Relaxed structures: CuGaS2

In CuGaS2, every S atom was replaced by Se or Te. Each began in the structure of CuGaS2, and the atoms and the lattice relaxed within its symmetry.

CuGaSe2 (I-42d), held on the lattice of CuGaS2, relaxed in PBEsol (VASP):
{"group": "I-42d", "cell": {"a": 5.283, "c": 10.481}, "sites": [["Cu", "4a", 0, 0, 0], ["Ga", "4b", 0, 0, 0.5], ["Se", "8d", 0.2406, 0.25, 0.125]]}
